Relaxed structures from a DFT study of Ta on Ga's site in GaN (P63mc)

They can include metastable forms and reference structures, such as a clean host or a free molecule. Learned potentials proposed many of the starting structures, and made any amorphous part.

A periodic cell (Ga35N36Ta, charge +2), relaxed in r2SCAN:
72
Lattice="9.5516 0 0 4.7758 8.2719 0 0 0 10.3689" pbc="T T T"
Ga 3.248 1.866 0.018
Ga 6.316 1.864 0.018
Ga 4.785 4.599 0.004
Ga 7.92 4.639 0.017
Ga 11.201 4.635 0.018
Ga 6.389 7.293 0.016
Ga 12.732 7.292 0.018
Ga 9.56 7.356 0.009
N 9.553 1.837 1.924
N 4.78 4.594 1.949
N 3.188 1.838 1.954
N 6.371 1.839 1.954
N 7.962 4.595 1.952
N 11.149 4.593 1.954
N 12.74 7.35 1.954
N 6.371 7.35 1.951
N 9.555 7.352 1.951
Ga 1.645 0.89 2.627
Ga 4.779 0.91 2.605
Ga 7.912 0.888 2.631
Ga 3.195 3.679 2.605
Ga 6.364 3.68 2.605
Ga 9.555 3.733 2.628
Ga 4.78 6.424 2.605
Ga 7.97 6.437 2.605
Ga 11.14 6.436 2.605
N 4.782 0.921 4.546
N 3.192 3.68 4.547
N 6.373 3.68 4.548
N 4.783 6.435 4.547
N 7.967 6.436 4.547
N 11.15 6.437 4.547
N 1.596 0.923 4.555
N 7.968 0.922 4.557
N 9.558 3.676 4.556
Ga 3.2 1.848 5.179
Ga 6.364 1.847 5.181
Ga 9.558 1.841 5.183
Ga 4.782 4.598 5.186
Ga 7.956 4.602 5.181
Ga 11.161 4.603 5.181
Ga 6.373 7.344 5.181
Ga 12.743 7.343 5.181
Ga 9.558 7.356 5.184
N 3.192 1.841 7.136
N 6.364 1.841 7.137
N 4.78 4.594 7.139
N 7.959 4.597 7.139
N 11.152 4.596 7.137
N 6.372 7.346 7.138
N 12.739 7.343 7.137
N 9.555 7.352 7.135
N 9.554 1.835 7.165
Ga 1.62 0.905 7.703
Ga 7.936 0.902 7.701
Ga 9.556 3.702 7.704
Ga 4.778 0.913 7.76
Ga 3.193 3.679 7.766
Ga 6.366 3.679 7.766
Ga 4.78 6.426 7.765
Ga 7.969 6.436 7.761
Ga 11.142 6.435 7.761
N 1.622 0.919 9.725
N 4.782 0.914 9.72
N 7.939 0.907 9.724
N 3.193 3.68 9.724
N 6.379 3.679 9.725
N 9.568 3.697 9.725
N 4.785 6.44 9.725
N 7.977 6.441 9.718
N 11.144 6.438 9.72
Ta 9.554 1.835 10.334

A periodic cell (Ga35N36Ta, atomic moments summing to 1.5 μB), relaxed in r2SCAN:
72
Lattice="9.5516 0 0 4.7758 8.2719 0 0 0 10.3689" pbc="T T T"
Ga 3.235 1.861 0.02
Ga 6.309 1.859 0.024
Ga 4.796 4.605 0.005
Ga 7.958 4.623 0.012
Ga 11.186 4.623 0.023
Ga 6.394 7.328 0.01
Ga 12.725 7.288 0.024
Ga 9.561 7.356 0.005
N 9.533 1.83 1.94
N 3.18 1.839 1.963
N 6.357 1.839 1.966
N 4.781 4.596 1.953
N 7.961 4.598 1.952
N 11.145 4.59 1.966
N 12.733 7.34 1.966
N 6.372 7.351 1.951
N 9.555 7.353 1.952
Ga 1.596 0.907 2.604
Ga 4.769 0.912 2.606
Ga 7.93 0.9 2.62
Ga 3.191 3.679 2.602
Ga 6.368 3.68 2.602
Ga 9.545 3.686 2.607
Ga 4.78 6.428 2.601
Ga 7.968 6.436 2.597
Ga 11.136 6.428 2.608
N 4.782 0.918 4.549
N 3.196 3.684 4.545
N 6.373 3.681 4.549
N 4.783 6.435 4.547
N 7.968 6.437 4.544
N 1.595 0.925 4.555
N 7.966 0.922 4.562
N 9.559 3.676 4.559
N 11.146 6.438 4.552
Ga 3.198 1.849 5.173
Ga 6.366 1.846 5.182
Ga 9.557 1.842 5.196
Ga 4.784 4.6 5.19
Ga 7.962 4.601 5.181
Ga 11.159 4.6 5.179
Ga 6.375 7.349 5.176
Ga 12.742 7.346 5.183
Ga 9.558 7.355 5.189
N 6.367 1.845 7.135
N 3.205 1.851 7.122
N 4.787 4.6 7.142
N 7.962 4.603 7.133
N 11.165 4.601 7.128
N 6.378 7.345 7.128
N 12.742 7.346 7.136
N 9.56 7.355 7.14
N 9.558 1.837 7.182
Ga 1.638 0.905 7.716
Ga 7.934 0.903 7.728
Ga 9.564 3.714 7.731
Ga 4.78 0.92 7.769
Ga 3.197 3.681 7.775
Ga 6.376 3.68 7.775
Ga 4.786 6.435 7.772
Ga 7.97 6.436 7.769
Ga 11.149 6.432 7.771
N 1.684 0.913 9.685
N 4.776 0.917 9.723
N 7.852 0.858 9.721
N 3.206 3.688 9.732
N 6.388 3.681 9.73
N 9.593 3.739 9.701
N 4.791 6.446 9.728
N 7.975 6.438 9.721
N 11.142 6.431 9.724
Ta 9.515 1.789 10.247

A periodic cell (Ga35N36Ta, charge +1, atomic moments summing to 0.8 μB), relaxed in r2SCAN:
72
Lattice="9.5516 0 0 4.7758 8.2719 0 0 0 10.3689" pbc="T T T"
Ga 3.25 1.869 0.027
Ga 6.31 1.869 0.026
Ga 4.788 4.615 0.005
Ga 7.949 4.626 0.008
Ga 11.178 4.624 0.011
Ga 6.396 7.32 0.01
Ga 12.722 7.308 0.013
Ga 9.559 7.36 0.005
N 7.968 4.584 1.949
N 3.189 1.835 1.971
N 6.365 1.836 1.97
N 9.551 1.799 1.955
N 4.78 4.594 1.953
N 11.143 4.581 1.954
N 6.379 7.337 1.95
N 12.731 7.335 1.954
N 9.555 7.35 1.952
Ga 1.624 0.884 2.623
Ga 4.777 0.91 2.612
Ga 7.926 0.883 2.625
Ga 3.193 3.675 2.603
Ga 6.367 3.676 2.602
Ga 9.553 3.678 2.603
Ga 4.78 6.428 2.6
Ga 7.974 6.425 2.597
Ga 11.135 6.422 2.598
N 3.197 3.682 4.547
N 6.372 3.682 4.546
N 9.559 3.674 4.55
N 4.784 6.437 4.547
N 7.968 6.438 4.543
N 11.148 6.438 4.542
N 1.601 0.921 4.563
N 4.783 0.919 4.555
N 7.965 0.921 4.562
Ga 3.199 1.849 5.184
Ga 6.367 1.848 5.184
Ga 9.559 1.838 5.187
Ga 4.784 4.601 5.19
Ga 7.959 4.602 5.173
Ga 11.161 4.602 5.171
Ga 6.376 7.347 5.184
Ga 12.742 7.346 5.182
Ga 9.558 7.355 5.187
N 3.195 1.848 7.137
N 6.364 1.847 7.137
N 4.782 4.602 7.142
N 7.953 4.605 7.123
N 11.162 4.605 7.121
N 6.374 7.35 7.139
N 12.739 7.349 7.136
N 9.556 7.356 7.138
N 9.554 1.837 7.168
Ga 1.623 0.909 7.73
Ga 7.935 0.907 7.728
Ga 9.558 3.715 7.702
Ga 4.779 0.92 7.771
Ga 3.193 3.684 7.775
Ga 6.37 3.684 7.773
Ga 4.78 6.437 7.774
Ga 7.968 6.436 7.766
Ga 11.144 6.435 7.766
N 1.687 0.919 9.717
N 4.782 0.919 9.725
N 7.862 0.892 9.723
N 3.2 3.695 9.732
N 6.378 3.693 9.73
N 9.575 3.729 9.673
N 7.976 6.439 9.719
N 11.141 6.435 9.721
N 4.786 6.457 9.73
Ta 9.535 1.808 10.289

A periodic cell (Ga69N70Ta, charge +2), relaxed in r2SCAN:
140
Lattice="9.5516 5.5146 -5.1844 3.1839 11.0292 5.1844 11.1435 -2.7573 5.1844" pbc="T T T"
N 9.551 7.353 -3.272
N 7.958 4.594 -3.235
N 11.144 4.596 -3.234
Ga 6.357 3.666 -2.586
Ga 9.551 3.668 -2.584
Ga 7.907 6.404 -2.565
Ga 11.197 6.406 -2.565
N 1.608 0.912 -0.643
N 6.368 3.675 -0.639
N 9.551 3.676 -0.641
N 12.734 3.676 -0.64
N 15.909 3.669 -0.642
N 7.962 6.434 -0.643
N 11.141 6.434 -0.643
N 14.326 6.433 -0.637
N 9.552 9.187 -0.642
N 12.738 9.191 -0.636
N 11.144 11.946 -0.637
Ga 6.379 1.839 0.002
Ga 9.547 1.838 -0.011
Ga 12.739 1.84 -0.011
Ga 3.256 1.86 0.014
Ga 4.79 4.603 0.007
Ga 7.96 4.59 0.003
Ga 11.142 4.59 0
Ga 14.316 4.598 0.004
Ga 17.439 4.616 0.012
Ga 6.364 7.356 0.003
Ga 9.552 7.352 0.005
Ga 12.737 7.358 0.008
Ga 15.907 7.363 0.005
Ga 7.955 10.111 0.001
Ga 11.149 10.108 0.008
Ga 14.332 10.112 0.007
Ga 12.738 12.851 0.005
N 7.957 4.598 1.949
N 11.142 4.598 1.949
N 17.508 4.595 1.95
N 6.368 7.35 1.95
N 9.551 7.352 1.948
N 7.961 10.108 1.949
N 4.774 -0.917 1.953
N 3.187 1.841 1.952
N 6.369 1.839 1.953
N 9.546 1.845 1.952
N 12.743 1.846 1.952
N 15.919 1.838 1.955
N 1.595 4.597 1.951
N 4.776 4.596 1.955
N 14.328 4.597 1.953
N 12.735 7.353 1.955
N 15.921 7.352 1.955
N 19.103 7.352 1.95
N 11.143 10.109 1.955
N 14.328 10.111 1.96
N 17.512 10.11 1.954
N 9.553 12.867 1.953
N 12.736 12.87 1.955
N 15.92 12.868 1.954
Ga 11.144 0.951 2.517
Ga 4.789 0.915 2.601
Ga 7.955 0.923 2.585
Ga 14.331 0.921 2.586
Ga 3.195 3.683 2.607
Ga 6.369 3.679 2.595
Ga 9.548 3.69 2.585
Ga 12.734 3.69 2.587
Ga 15.905 3.672 2.599
Ga 4.778 6.433 2.595
Ga 7.961 6.434 2.59
Ga 11.142 6.436 2.591
Ga 14.326 6.436 2.591
Ga 17.503 6.438 2.6
Ga 20.698 6.494 2.621
Ga 6.378 9.182 2.585
Ga 9.553 9.188 2.591
Ga 12.736 9.191 2.593
Ga 15.919 9.193 2.594
Ga 19.101 9.204 2.596
Ga 7.971 11.941 2.587
Ga 11.145 11.946 2.591
Ga 14.329 11.947 2.593
Ga 17.512 11.949 2.589
Ga 15.93 14.697 2.595
N 9.535 -1.848 4.54
N 7.961 0.918 4.543
N 11.146 0.935 4.541
N 14.329 0.919 4.543
N 6.37 3.676 4.546
N 9.553 3.687 4.539
N 12.736 3.686 4.541
N 15.92 3.676 4.546
N 4.778 6.434 4.546
N 7.965 6.435 4.542
N 11.144 6.434 4.543
N 14.329 6.433 4.544
N 17.512 6.432 4.544
N 3.185 9.191 4.543
N 6.379 9.185 4.54
N 9.553 9.189 4.543
N 19.104 9.188 4.544
N 7.97 11.942 4.541
N 11.144 11.948 4.544
N 17.512 11.947 4.545
N 20.685 11.941 4.542
N 12.735 9.189 4.553
N 15.919 9.191 4.554
N 14.328 11.946 4.553
Ta 11.142 -0.921 5.145
Ga 9.497 1.892 5.198
Ga 12.79 1.889 5.198
Ga 7.953 4.607 5.185
Ga 11.144 4.607 5.187
Ga 14.334 4.604 5.187
Ga 6.374 7.34 5.185
Ga 12.735 7.346 5.173
Ga 15.918 7.348 5.174
Ga 9.554 7.353 5.183
Ga 4.796 10.035 5.199
Ga 7.97 10.104 5.187
Ga 11.138 10.111 5.172
Ga 14.325 10.108 5.171
Ga 17.515 10.112 5.173
Ga 20.692 10.098 5.188
Ga 22.269 12.793 5.196
Ga 19.095 12.862 5.188
N 11.145 4.593 7.137
N 14.329 4.596 7.138
N 12.733 7.343 7.137
N 15.922 7.344 7.137
N 9.551 7.352 7.136
N 11.134 10.113 7.137
N 17.521 10.112 7.137
N 14.328 10.111 7.166
Ga 12.709 9.176 7.7
Ga 15.947 9.176 7.702
Ga 12.739 3.69 7.785
Ga 11.133 6.428 7.772
Ga 14.328 6.428 7.769
Ga 9.541 9.184 7.772

A periodic cell (Ga69N70Ta, charge +1, atomic moments summing to 0.8 μB), relaxed in r2SCAN:
140
Lattice="9.5516 5.5146 -5.1844 3.1839 11.0292 5.1844 11.1435 -2.7573 5.1844" pbc="T T T"
N 7.952 4.585 -3.236
N 11.148 4.588 -3.24
N 9.549 7.322 -3.244
Ga 6.359 3.667 -2.586
Ga 9.551 3.673 -2.594
Ga 7.931 6.408 -2.574
Ga 11.166 6.408 -2.574
N 1.691 0.914 -0.646
N 6.368 3.676 -0.636
N 9.548 3.68 -0.646
N 12.726 3.677 -0.644
N 15.884 3.669 -0.639
N 18.997 3.655 -0.639
N 7.959 6.435 -0.64
N 11.146 6.433 -0.637
N 14.329 6.435 -0.629
N 9.554 9.188 -0.645
N 12.737 9.193 -0.632
N 11.146 11.948 -0.635
Ga 6.389 1.84 0.006
Ga 9.549 1.841 -0.014
Ga 12.743 1.841 -0.014
Ga 3.267 1.858 0.024
Ga 4.785 4.604 0.009
Ga 7.958 4.595 0
Ga 11.138 4.592 -0.001
Ga 14.305 4.598 0.006
Ga 17.423 4.614 0.022
Ga 6.365 7.355 0.001
Ga 9.553 7.353 -0.002
Ga 12.736 7.357 0.008
Ga 15.913 7.365 0.008
Ga 7.962 10.107 -0.002
Ga 11.144 10.108 0.005
Ga 14.329 10.114 0.007
Ga 12.739 12.863 0.004
N 9.537 1.85 1.94
N 12.753 1.85 1.939
N 7.955 4.599 1.949
N 11.142 4.597 1.95
N 19.107 7.343 1.944
N 9.552 7.353 1.948
N 7.963 10.109 1.949
N 4.774 -0.915 1.953
N 3.189 1.839 1.967
N 6.368 1.841 1.958
N 15.92 1.839 1.956
N 1.591 4.589 1.951
N 4.775 4.597 1.958
N 14.326 4.6 1.956
N 17.501 4.595 1.964
N 6.368 7.35 1.951
N 12.736 7.355 1.959
N 15.921 7.355 1.96
N 11.146 10.109 1.956
N 14.329 10.111 1.96
N 17.514 10.106 1.955
N 9.555 12.865 1.952
N 12.739 12.867 1.956
N 15.922 12.864 1.955
Ga 11.146 0.967 2.527
Ga 4.784 0.917 2.607
Ga 7.956 0.924 2.59
Ga 14.331 0.921 2.591
Ga 3.188 3.679 2.606
Ga 6.367 3.68 2.597
Ga 9.546 3.689 2.585
Ga 12.736 3.686 2.589
Ga 15.906 3.674 2.603
Ga 4.777 6.435 2.596
Ga 7.961 6.436 2.589
Ga 11.143 6.435 2.591
Ga 14.327 6.437 2.596
Ga 17.508 6.436 2.598
Ga 20.696 6.436 2.594
Ga 6.379 9.183 2.586
Ga 9.554 9.189 2.591
Ga 12.737 9.193 2.599
Ga 15.919 9.194 2.599
Ga 19.106 9.188 2.59
Ga 7.972 11.943 2.592
Ga 11.146 11.946 2.591
Ga 14.33 11.946 2.598
Ga 17.515 11.945 2.589
Ga 15.927 14.7 2.591
N 7.958 0.923 4.547
N 14.335 0.924 4.547
N 11.154 0.969 4.49
N 6.368 3.681 4.548
N 9.55 3.686 4.538
N 12.741 3.688 4.542
N 4.778 6.437 4.548
N 7.965 6.434 4.543
N 11.146 6.432 4.544
N 14.33 6.435 4.548
N 17.514 6.434 4.546
N 3.185 9.204 4.546
N 6.385 9.183 4.54
N 9.556 9.187 4.543
N 19.104 9.184 4.541
N 7.993 11.944 4.544
N 11.151 11.946 4.542
N 17.513 11.943 4.541
N 20.678 11.933 4.542
N 15.918 3.678 4.551
N 12.738 9.19 4.559
N 15.919 9.191 4.558
N 14.33 11.943 4.557
Ta 11.131 -0.957 5.088
Ga 9.531 1.87 5.183
Ga 12.765 1.873 5.19
Ga 7.956 4.602 5.186
Ga 11.145 4.599 5.184
Ga 14.331 4.603 5.191
Ga 6.375 7.344 5.186
Ga 12.735 7.347 5.18
Ga 15.921 7.349 5.18
Ga 9.556 7.352 5.183
Ga 4.804 10.067 5.185
Ga 7.973 10.109 5.186
Ga 11.14 10.112 5.178
Ga 14.327 10.107 5.194
Ga 17.518 10.11 5.176
Ga 20.691 10.097 5.187
Ga 22.257 12.814 5.191
Ga 19.093 12.863 5.189
N 11.145 4.589 7.135
N 14.326 4.595 7.143
N 12.731 7.343 7.139
N 15.924 7.345 7.138
N 9.553 7.353 7.136
N 11.13 10.114 7.137
N 17.527 10.113 7.134
N 14.327 10.108 7.187
Ga 12.7 9.174 7.735
Ga 15.956 9.176 7.736
Ga 12.736 3.676 7.783
Ga 11.133 6.423 7.774
Ga 14.328 6.432 7.774
Ga 9.539 9.187 7.778

A periodic cell (Ga35N36Ta, charge +2), relaxed in HSE06:
72
Lattice="9.5516 0 0 4.7758 8.2719 0 0 0 10.3689" pbc="T T T"
Ga 3.244 1.865 0.017
Ga 6.318 1.863 0.018
Ga 4.785 4.599 0.003
Ga 7.922 4.636 0.017
Ga 11.198 4.631 0.017
Ga 6.387 7.297 0.017
Ga 12.732 7.294 0.018
Ga 9.559 7.356 0.011
N 9.553 1.836 1.909
N 4.779 4.594 1.949
N 3.187 1.838 1.954
N 6.37 1.838 1.954
N 7.962 4.594 1.952
N 11.148 4.593 1.954
N 12.74 7.349 1.954
N 6.371 7.351 1.952
N 9.555 7.351 1.954
Ga 1.644 0.89 2.623
Ga 4.779 0.911 2.604
Ga 7.912 0.889 2.625
Ga 3.194 3.68 2.604
Ga 6.364 3.68 2.604
Ga 9.555 3.732 2.623
Ga 4.78 6.424 2.604
Ga 7.969 6.436 2.605
Ga 11.141 6.435 2.604
N 4.784 0.921 4.547
N 3.193 3.68 4.547
N 6.375 3.681 4.547
N 4.785 6.435 4.547
N 7.969 6.437 4.548
N 11.151 6.436 4.547
N 1.597 0.923 4.552
N 7.969 0.922 4.553
N 9.559 3.676 4.552
Ga 3.2 1.848 5.179
Ga 6.365 1.849 5.179
Ga 9.558 1.84 5.178
Ga 4.784 4.598 5.185
Ga 7.957 4.603 5.181
Ga 11.162 4.602 5.179
Ga 6.375 7.345 5.18
Ga 12.745 7.343 5.179
Ga 9.56 7.356 5.184
N 3.191 1.84 7.137
N 6.365 1.841 7.138
N 4.78 4.595 7.14
N 7.96 4.597 7.14
N 11.151 4.596 7.138
N 6.372 7.347 7.139
N 12.739 7.344 7.137
N 9.555 7.352 7.138
N 9.553 1.835 7.163
Ga 1.618 0.906 7.702
Ga 7.937 0.903 7.7
Ga 9.556 3.699 7.702
Ga 4.778 0.913 7.763
Ga 3.193 3.678 7.767
Ga 6.367 3.679 7.768
Ga 4.78 6.427 7.767
Ga 7.969 6.436 7.763
Ga 11.142 6.434 7.763
N 1.607 0.928 9.729
N 4.781 0.916 9.724
N 7.952 0.914 9.729
N 3.193 3.68 9.727
N 6.38 3.678 9.728
N 9.567 3.68 9.73
N 4.785 6.441 9.728
N 7.974 6.44 9.723
N 11.144 6.437 9.724
Ta 9.552 1.835 10.336

A periodic cell (Ga35N36Ta, charge +1, net moment 1 μB), relaxed in HSE06:
72
Lattice="9.5516 0 0 4.7758 8.2719 0 0 0 10.3689" pbc="T T T"
Ga 3.239 1.861 0.022
Ga 6.313 1.861 0.023
Ga 4.794 4.608 0.004
Ga 7.957 4.627 0.005
Ga 11.183 4.625 0.017
Ga 6.398 7.329 0.005
Ga 12.724 7.297 0.019
Ga 9.56 7.357 0.003
N 7.966 4.592 1.948
N 6.374 7.348 1.948
N 9.556 7.351 1.95
N 3.182 1.836 1.966
N 6.364 1.836 1.966
N 9.543 1.82 1.952
N 4.782 4.595 1.952
N 11.142 4.585 1.962
N 12.734 7.342 1.962
Ga 1.605 0.899 2.614
Ga 4.773 0.911 2.605
Ga 7.933 0.897 2.625
Ga 3.192 3.677 2.6
Ga 6.369 3.678 2.598
Ga 9.547 3.682 2.61
Ga 4.781 6.429 2.597
Ga 7.97 6.432 2.595
Ga 11.137 6.427 2.602
N 4.785 0.921 4.55
N 3.199 3.683 4.546
N 6.377 3.682 4.545
N 4.787 6.437 4.545
N 7.972 6.437 4.542
N 11.152 6.437 4.547
N 1.6 0.925 4.561
N 7.97 0.922 4.565
N 9.563 3.675 4.559
Ga 3.2 1.849 5.178
Ga 6.369 1.848 5.181
Ga 9.561 1.841 5.196
Ga 4.788 4.601 5.187
Ga 7.964 4.603 5.175
Ga 11.162 4.601 5.177
Ga 6.379 7.348 5.176
Ga 12.745 7.346 5.181
Ga 9.561 7.356 5.183
N 3.201 1.847 7.13
N 6.367 1.843 7.136
N 4.785 4.599 7.142
N 7.959 4.601 7.128
N 11.163 4.602 7.128
N 6.376 7.346 7.13
N 12.741 7.346 7.136
N 9.559 7.354 7.136
N 9.555 1.835 7.185
Ga 1.632 0.905 7.725
Ga 7.935 0.902 7.73
Ga 9.562 3.714 7.721
Ga 4.781 0.918 7.769
Ga 3.196 3.682 7.775
Ga 6.375 3.681 7.772
Ga 4.785 6.435 7.771
Ga 7.969 6.436 7.764
Ga 11.147 6.434 7.768
N 1.673 0.926 9.702
N 4.781 0.919 9.726
N 7.875 0.878 9.733
N 3.204 3.689 9.734
N 6.387 3.684 9.73
N 9.591 3.732 9.691
N 7.976 6.44 9.718
N 11.145 6.434 9.724
N 4.791 6.452 9.73
Ta 9.525 1.81 10.271

A periodic cell (Ga35N36Ta, charge +2), relaxed in DD-RSH-CAM:
72
Lattice="9.5516 0 0 4.7758 8.2719 0 0 0 10.3689" pbc="T T T"
Ga 3.244 1.865 0.017
Ga 6.318 1.863 0.018
Ga 4.785 4.599 0.002
Ga 7.922 4.636 0.016
Ga 11.198 4.631 0.017
Ga 6.386 7.297 0.016
Ga 12.732 7.294 0.017
Ga 9.559 7.356 0.011
N 9.553 1.836 1.908
N 4.779 4.594 1.95
N 3.187 1.838 1.955
N 6.37 1.838 1.955
N 7.962 4.594 1.953
N 11.148 4.593 1.954
N 12.739 7.349 1.954
N 6.371 7.35 1.952
N 9.555 7.351 1.955
Ga 1.644 0.89 2.622
Ga 4.779 0.911 2.604
Ga 7.912 0.889 2.624
Ga 3.195 3.68 2.604
Ga 6.364 3.68 2.604
Ga 9.555 3.732 2.623
Ga 4.78 6.424 2.603
Ga 7.969 6.436 2.604
Ga 11.141 6.435 2.604
N 4.784 0.921 4.548
N 3.194 3.68 4.548
N 6.375 3.681 4.548
N 4.785 6.436 4.547
N 7.969 6.437 4.548
N 11.151 6.437 4.547
N 1.597 0.923 4.553
N 7.969 0.923 4.554
N 9.559 3.676 4.553
Ga 3.2 1.848 5.178
Ga 6.365 1.849 5.179
Ga 9.558 1.84 5.178
Ga 4.784 4.598 5.185
Ga 7.957 4.603 5.18
Ga 11.162 4.602 5.179
Ga 6.375 7.344 5.179
Ga 12.745 7.343 5.179
Ga 9.56 7.356 5.184
N 3.191 1.84 7.137
N 6.364 1.84 7.138
N 4.78 4.594 7.14
N 7.959 4.596 7.14
N 11.151 4.596 7.138
N 6.372 7.347 7.14
N 12.738 7.344 7.138
N 9.555 7.351 7.139
N 9.553 1.835 7.164
Ga 1.618 0.907 7.701
Ga 7.938 0.903 7.699
Ga 9.556 3.699 7.702
Ga 4.778 0.913 7.762
Ga 3.192 3.678 7.767
Ga 6.367 3.679 7.767
Ga 4.78 6.428 7.766
Ga 7.968 6.436 7.762
Ga 11.142 6.434 7.762
N 1.604 0.929 9.73
N 4.781 0.915 9.724
N 7.955 0.916 9.73
N 3.193 3.68 9.728
N 6.38 3.679 9.729
N 9.567 3.677 9.731
N 4.785 6.441 9.729
N 7.974 6.44 9.723
N 11.144 6.437 9.724
Ta 9.552 1.835 10.337

A periodic cell (Ga35N36Ta, charge +1, net moment 1 μB), relaxed in DD-RSH-CAM:
72
Lattice="9.5516 0 0 4.7758 8.2719 0 0 0 10.3689" pbc="T T T"
Ga 3.24 1.861 0.021
Ga 6.313 1.861 0.023
Ga 4.793 4.609 0.003
Ga 7.958 4.627 0.004
Ga 11.182 4.625 0.016
Ga 6.399 7.329 0.005
Ga 12.724 7.298 0.018
Ga 9.56 7.357 0.002
N 7.966 4.591 1.948
N 6.374 7.348 1.948
N 3.182 1.836 1.966
N 6.364 1.836 1.966
N 9.543 1.819 1.953
N 4.781 4.595 1.952
N 11.142 4.585 1.961
N 12.733 7.342 1.962
N 9.555 7.35 1.95
Ga 1.606 0.899 2.614
Ga 4.773 0.91 2.604
Ga 7.933 0.897 2.626
Ga 3.192 3.677 2.599
Ga 6.369 3.678 2.598
Ga 9.547 3.682 2.609
Ga 4.781 6.429 2.597
Ga 7.97 6.432 2.594
Ga 11.137 6.427 2.601
N 4.785 0.921 4.55
N 3.2 3.683 4.546
N 6.377 3.682 4.546
N 4.787 6.437 4.545
N 7.972 6.437 4.542
N 11.152 6.437 4.547
N 1.6 0.925 4.562
N 7.97 0.922 4.566
N 9.563 3.674 4.56
Ga 3.2 1.849 5.178
Ga 6.369 1.848 5.181
Ga 9.561 1.84 5.196
Ga 4.787 4.601 5.187
Ga 7.963 4.602 5.175
Ga 11.162 4.601 5.176
Ga 6.379 7.348 5.176
Ga 12.745 7.345 5.18
Ga 9.561 7.356 5.182
N 3.2 1.847 7.131
N 6.366 1.843 7.137
N 4.785 4.599 7.143
N 7.959 4.601 7.128
N 11.163 4.601 7.128
N 6.376 7.346 7.131
N 12.741 7.345 7.136
N 9.558 7.354 7.136
N 9.554 1.835 7.187
Ga 1.632 0.905 7.725
Ga 7.933 0.902 7.729
Ga 9.562 3.714 7.72
Ga 4.781 0.918 7.769
Ga 3.196 3.682 7.775
Ga 6.375 3.681 7.772
Ga 4.785 6.436 7.771
Ga 7.969 6.436 7.763
Ga 11.147 6.434 7.768
N 1.672 0.927 9.704
N 4.781 0.919 9.726
N 7.879 0.881 9.735
N 3.204 3.689 9.734
N 6.387 3.684 9.731
N 9.59 3.73 9.691
N 7.976 6.44 9.719
N 11.145 6.434 9.724
N 4.791 6.453 9.73
Ta 9.528 1.81 10.272
